Relaxed structures: GaAs

Films of GaAs with (110) faces were cut to different thicknesses. Each has the bulk's composition, and bare surfaces. The in-plane lattice was held at the bulk's, and all atoms relaxed.

The (110) surface of GaAs (F-43m), 8.2 Å film, relaxed in PBE (GPAW):
8
Lattice="5.7673 0 0 0 4.0781 0 0 0 19.1175" pbc="T T F"
As 1.416 0 6.241
Ga 2.608 2.039 6.982
Ga 0.158 0 8.411
As 4.469 2.039 8.599
As 1.586 0 10.519
Ga 3.041 2.039 10.706
Ga 5.492 0 12.136
As 4.3 2.039 12.877
